VMnCoGe (P4mm)

This crystal was derived from VRuCoGa (P4mm) by replacing Ga by Ge, then replacing Ru by Mn.

Method
We optimised the atoms and lattice with plane-wave r2SCAN in our DFT code, keeping the symmetry. We then ran BLYP+SOC (VASP) on the result. For comparison we relaxed it with PBEsol (our DFT code) and the machine-learned potential MACE-MPA-0.

Computing times, on virtual CPUs of a shared AMD EPYC server
Method | k-points | One run
r2SCAN (our DFT code) | 13×13×7 | 43 s on 1 CPU
PBEsol (our DFT code) | 13×13×7 | 25 s on 1 CPU
BLYP+SOC (VASP) | 13×13×7 | not given
r2SCAN (our DFT code, second run) | 13×13×7 | 20 s on 1 CPU
TM (VASP) | 13×13×7 | not given
RPA@PBEsol (VASP) | n/a | not given
MACE-MPA-0 | n/a | under 1 s on 1 CPU
One run is the wall time to compute the 4-atom cell from scratch, at fixed geometry with those k-points, plus any analysis of its bands, orbitals and charges, which differs between methods. The RPA's time for a cell covers about twenty starts of its program, on the primitive cell and several k-meshes, which count as one run.

The properties listed below are for a state with no moment on Co or Mn. The formation energy's elemental references include antiferromagnetic fcc Mn. The Fermi velocity is from interpolated bands, which at times puts it 10 to 20% too low. The density of states is a broadened average over interpolated bands, and can be 20% or more from the value at the Fermi level itself.

Structure
The crystal is tetragonal (P4mm). Its primitive cell in POSCAR format:
VMnCoGe
1.0
2.9345 0 0
0 2.9345 0
0 0 5.4218
V Co Ge Mn
1 1 1 1
Direct
0 0 0.9868
0.5 0.5 0.2469
0 0 0.4886
0.5 0.5 0.7508

Properties
Property | r2SCAN | PBEsol | BLYP+SOC | MACE-MPA-0
Formation energy (eV/atom) | −0.035 | −0.246 | n/a | −0.220
Volume per atom (Å³) | 11.67 | 11.55 | n/a | 11.95
Bulk modulus (GPa) | 235 | 237 | n/a | 165
Density of states at E_F (states/eV per atom) | 0.72 | 0.83 | 0.83 | n/a
Shear modulus (GPa) | 98 | 90 | n/a | 68
Debye temperature from elasticity (K) | 500 | 480 | n/a | 417
Highest phonon at Γ (cm⁻¹) | n/a | 338 | n/a | 317
Mean Fermi velocity (10⁵ m/s) | 2.3 | 2.0 | n/a | n/a

It has no band gap in r2SCAN, and the states at the Fermi level are mainly Co d and V d.

Stability
At 0 K, PBEsol finds no imaginary vibration at the zone centre. The RPA's numerical error is about 5 meV per atom in a crystal with a clear gap and 15 in one without (40 in a magnetic metal), or at times three times that, so it doesn't resolve smaller differences. Its formation energies count from magnetic elements whose own energies can be 0.1 to 0.2 eV per atom off. In RPA@PBEsol (VASP), at the r2SCAN geometry and so with some strain energy, this crystal's formation energy from the elements is −0.173 eV/atom.